Relaxed structures: Cu2SiS3

Hydrostatic pressure was applied to Cu2SiS3. The atoms and the lattice relaxed at each pressure.

Cu2SiS3 (Cc), relaxed in r2SCAN0:
{"group": "Cc", "cell": {"a": 6.323, "b": 11.187, "c": 6.267, "beta": 107.75}, "sites": [["Cu", "4a", 0.4976, 0.2461, 0.0017], ["Cu", "4a", 0.4996, 0.4108, 0.4986], ["S", "4a", 0.108, 0.4263, 0.3504], ["S", "4a", 0.1151, 0.2648, 0.8837], ["S", "4a", 0.1303, 0.0833, 0.3846], ["Si", "4a", 0.4752, 0.0837, 0.4786]]}

Cu2SiS3 (Cc), at 2.5 GPa, relaxed in HSE06:
{"group": "Cc", "cell": {"a": 6.286, "b": 11.123, "c": 6.24, "beta": 107.86}, "sites": [["Cu", "4a", 0.4985, 0.2446, 0.0014], ["Cu", "4a", 0.4987, 0.4111, 0.499], ["S", "4a", 0.1093, 0.4261, 0.351], ["S", "4a", 0.1159, 0.2636, 0.8833], ["S", "4a", 0.1281, 0.0838, 0.3845], ["Si", "4a", 0.4753, 0.0839, 0.4784]]}

Cu2SiS3 (Cc), at 2.5 GPa, relaxed in PBEsol:
{"group": "Cc", "cell": {"a": 6.212, "b": 10.917, "c": 6.21, "beta": 108.61}, "sites": [["Cu", "4a", 0.498, 0.4137, 0.5004], ["Cu", "4a", 0.4984, 0.2429, 0.0014], ["S", "4a", 0.1145, 0.4233, 0.3565], ["S", "4a", 0.1175, 0.258, 0.8797], ["S", "4a", 0.1207, 0.0853, 0.381], ["Si", "4a", 0.4766, 0.0856, 0.4785]]}

Cu2SiS3 (Cc), at 2.5 GPa, relaxed in r2SCAN:
{"group": "Cc", "cell": {"a": 6.251, "b": 11.011, "c": 6.233, "beta": 108.34}, "sites": [["Cu", "4a", 0.497, 0.4127, 0.499], ["Cu", "4a", 0.4987, 0.2443, 0.0014], ["S", "4a", 0.1119, 0.4242, 0.3548], ["S", "4a", 0.1167, 0.2605, 0.8815], ["S", "4a", 0.1249, 0.0844, 0.382], ["Si", "4a", 0.4766, 0.085, 0.479]]}

Cu2SiS3 (Cc), at 2.5 GPa, relaxed in r2SCAN0:
{"group": "Cc", "cell": {"a": 6.263, "b": 11.086, "c": 6.211, "beta": 107.82}, "sites": [["Cu", "4a", 0.4976, 0.4109, 0.4984], ["Cu", "4a", 0.4987, 0.2449, 0.0011], ["S", "4a", 0.1092, 0.4262, 0.3513], ["S", "4a", 0.1161, 0.2638, 0.8835], ["S", "4a", 0.1286, 0.0835, 0.3845], ["Si", "4a", 0.4755, 0.0841, 0.4787]]}

Cu2SiS3 (Cc), at 5 GPa, relaxed in HSE06:
{"group": "Cc", "cell": {"a": 6.229, "b": 11.033, "c": 6.187, "beta": 107.88}, "sites": [["Cu", "4a", 0.4975, 0.4111, 0.4991], ["Cu", "4a", 0.4995, 0.2436, 0.001], ["S", "4a", 0.1103, 0.4261, 0.3514], ["S", "4a", 0.1169, 0.2628, 0.8831], ["S", "4a", 0.1264, 0.0839, 0.3845], ["Si", "4a", 0.4753, 0.0842, 0.4783]]}

Cu2SiS3 (Cc), at 5 GPa, relaxed in PBEsol:
{"group": "Cc", "cell": {"a": 6.164, "b": 10.842, "c": 6.161, "beta": 108.6}, "sites": [["Cu", "4a", 0.4976, 0.4138, 0.5006], ["Cu", "4a", 0.4992, 0.2419, 0.0014], ["S", "4a", 0.115, 0.4237, 0.3562], ["S", "4a", 0.1183, 0.2574, 0.8799], ["S", "4a", 0.1195, 0.0856, 0.3813], ["Si", "4a", 0.4763, 0.0858, 0.4782]]}

Cu2SiS3 (Cc), at 5 GPa, relaxed in r2SCAN:
{"group": "Cc", "cell": {"a": 6.202, "b": 10.93, "c": 6.183, "beta": 108.35}, "sites": [["Cu", "4a", 0.4962, 0.4127, 0.4991], ["Cu", "4a", 0.4995, 0.2435, 0.0012], ["S", "4a", 0.1125, 0.4243, 0.3549], ["S", "4a", 0.1175, 0.2599, 0.8815], ["S", "4a", 0.1236, 0.0845, 0.3821], ["Si", "4a", 0.4765, 0.0852, 0.4789]]}

Cu2SiS3 (Cc), at 5 GPa, relaxed in r2SCAN0:
{"group": "Cc", "cell": {"a": 6.209, "b": 10.999, "c": 6.162, "beta": 107.85}, "sites": [["Cu", "4a", 0.4965, 0.411, 0.4985], ["Cu", "4a", 0.4996, 0.244, 0.0008], ["S", "4a", 0.1101, 0.4261, 0.3518], ["S", "4a", 0.117, 0.2629, 0.8834], ["S", "4a", 0.127, 0.0837, 0.3845], ["Si", "4a", 0.4755, 0.0843, 0.4787]]}

Cu2SiS3 (Cc), at 10 GPa, relaxed in HSE06:
{"group": "Cc", "cell": {"a": 6.132, "b": 10.887, "c": 6.097, "beta": 107.88}, "sites": [["Cu", "4a", 0.0012, 0.2583, 0.5006], ["Cu", "4a", 0.4961, 0.4112, 0.4996], ["S", "4a", 0.1116, 0.4263, 0.3516], ["S", "4a", 0.1184, 0.2613, 0.883], ["S", "4a", 0.1234, 0.0843, 0.3849], ["Si", "4a", 0.475, 0.0848, 0.4778]]}

Cu2SiS3 (Cc), at 10 GPa, relaxed in PBEsol:
{"group": "Cc", "cell": {"a": 6.079, "b": 10.716, "c": 6.077, "beta": 108.53}, "sites": [["Cu", "4a", 0.0009, 0.2603, 0.5019], ["Cu", "4a", 0.4969, 0.4141, 0.5011], ["S", "4a", 0.1156, 0.4246, 0.3549], ["S", "4a", 0.117, 0.0865, 0.3821], ["S", "4a", 0.1199, 0.2562, 0.8806], ["Si", "4a", 0.4755, 0.0864, 0.477]]}

Cu2SiS3 (Cc), at 10 GPa, relaxed in r2SCAN:
{"group": "Cc", "cell": {"a": 6.115, "b": 10.793, "c": 6.097, "beta": 108.32}, "sites": [["Cu", "4a", 0.0009, 0.2581, 0.5013], ["Cu", "4a", 0.4952, 0.4129, 0.4994], ["S", "4a", 0.1133, 0.4247, 0.3546], ["S", "4a", 0.119, 0.2587, 0.8817], ["S", "4a", 0.1213, 0.085, 0.3824], ["Si", "4a", 0.4762, 0.0856, 0.4783]]}

Cu2SiS3 (Cc), at 10 GPa, relaxed in r2SCAN0:
{"group": "Cc", "cell": {"a": 6.117, "b": 10.857, "c": 6.076, "beta": 107.85}, "sites": [["Cu", "4a", 0.0012, 0.2576, 0.5005], ["Cu", "4a", 0.4952, 0.411, 0.4989], ["S", "4a", 0.1113, 0.4261, 0.3521], ["S", "4a", 0.1185, 0.2616, 0.8832], ["S", "4a", 0.1242, 0.084, 0.3846], ["Si", "4a", 0.4753, 0.0848, 0.4783]]}
